HfWVIrO8 (Pmmm)

HfWVIrO8 was modelled from HfWTi2O8 (Pmmm; itself made from TiO2 by substitution) by replacing Ti by V, then replacing 50% of the V by Ir in an ordered pattern.

Method
Structure relaxed by PBEsol in the program VASP. Also run on that structure: r2SCAN+rVV10 (VASP). Relaxed separately: the machine-learned potential MACE-MPA-0.

Computing times, on virtual CPUs of a shared server
Method | k-points | One run
PBEsol (VASP) | 10×5×5 | 4 min on 6 CPUs
r2SCAN+rVV10 (VASP) | 10×5×5 | 10 min on 12 CPUs
MACE-MPA-0 | n/a | under 1 s on 1 CPU
One run is the wall time to compute the 12-atom cell from scratch, at fixed geometry with those k-points, plus any analysis of its bands, orbitals and charges, which differs between methods.

The density of states is a broadened average over interpolated bands, and can be 20% or more from the value at the Fermi level itself. PBEsol often misses the gap of magnetic compounds like this one. The spins were started parallel, and another order may lie lower.

Structure
The crystal is orthorhombic (Pmmm). Its primitive cell in extended XYZ format, in Å:
12
Lattice="3.1347 0 0 0 0 -6.5317 0 6.5265 0" pbc="T T T"
O 1.567 1.98 0
O 0 3.263 -2.056
O 0 3.263 -4.476
O 1.567 4.547 0
O 1.567 5.196 -3.266
O 0 0 -5.217
O 0 0 -1.314
O 1.567 1.33 -3.266
Ir 1.567 0 0
V 0 0 -3.266
Hf 0 3.263 0
W 1.567 3.263 -3.266

Stability
At 0 K, MACE-MPA-0 finds it unstable, with imaginary vibration in a supercell of 24 atoms (down to 56i cm⁻¹). Its PBEsol energy of mixing from HfWV2O8 and HfWIr2O8 in the Pmmm structure is +12 meV/atom.

Properties
Property | Method and value
Formation energy (eV/atom) | PBEsol gives −2.148
Spin moment per atom (μB) | PBEsol gives 0.18, r2SCAN+rVV10 gives 0.02
Volume per atom (Å³) | PBEsol gives 11.14, MACE-MPA-0 gives 11.84
Bulk modulus (GPa) | MACE-MPA-0 gives 195
Density of states within 0.4 eV of E_F (states/eV per atom) | PBEsol gives 0.43, r2SCAN+rVV10 gives 0.51

It has no band gap in PBEsol, and the states at the Fermi level are mainly V d and W d. Local-orbital PBEsol in the program CP2K has no result, as it didn't converge within the allowed steps.